Crystal record: HfPtSi (F-43m)

HfPtSi was modelled from TiPtSi (F-43m) by replacing Ti by Hf.

Structure relaxed by PBEsol in the program VASP. Also run on that structure: G0W0@PBEsol (VASP) and TASK (GPAW). Relaxed separately: the machine-learned potential PET-OMat-S.

Computing times, on virtual CPUs of a shared server
Method | k-points | One run
PBEsol (VASP) | 9×9×9 | not given
TASK (GPAW) | 9×9×9 | 65 s on 2 CPUs
PBEsol0 (PySCF) | 5×5×5 | not given
G0W0@PBEsol (VASP) | 4×4×4 | not given
PET-OMat-S | n/a | under 1 s on 1 CPU
One run is the wall time to compute the 3-atom cell from scratch, at fixed geometry with those k-points, plus any analysis of its bands, orbitals and charges, which differs between methods.

The G0W0@PBEsol gap is rough, as its k-mesh is coarse. Spin-orbit coupling is left out of the properties listed below, though the crystal holds Pt.

Property | Method and value
Band gap (eV) | PBEsol gives 1.33, G0W0@PBEsol gives 1.68, TASK gives 1.64
Formation energy (eV/atom) | PBEsol gives −1.055, PET-OMat-S gives −1.015
Volume per atom (Å³) | PBEsol gives 18.33, PET-OMat-S gives 18.85
Mean static permittivity | PBEsol gives 19.1
Bulk modulus (GPa) | PBEsol gives 177, PET-OMat-S gives 178
Harmonic-mean electron mass (m_e) | PBEsol gives 1.052, TASK gives 1.014
Harmonic-mean hole mass (m_e) | PBEsol gives 0.44, TASK gives 0.38
Long-wavelength refractive index | PBEsol gives 3.91
Shear modulus (GPa) | PBEsol gives 71, PET-OMat-S gives 74
Debye temperature from elasticity (K) | PBEsol gives 307, PET-OMat-S gives 314

In PBEsol the gap is indirect; the valence edge is mainly Hf d and Pt p. The hybrid PBEsol0 in the program PySCF disagrees on the band gap, giving 2.60 eV.

A sample of this composition has been made, with a cell that fits Pnma (quoted by Ackerbauer, 2009).

At 0 K, PBEsol finds no imaginary vibration at the zone centre.

Cubic, F-43m (No. 216), with a = 6.036 Å
Si 4a (0, 0, 0)
Hf 4b (0, 0, 1/2)
Pt 4c (1/4, 1/4, 1/4)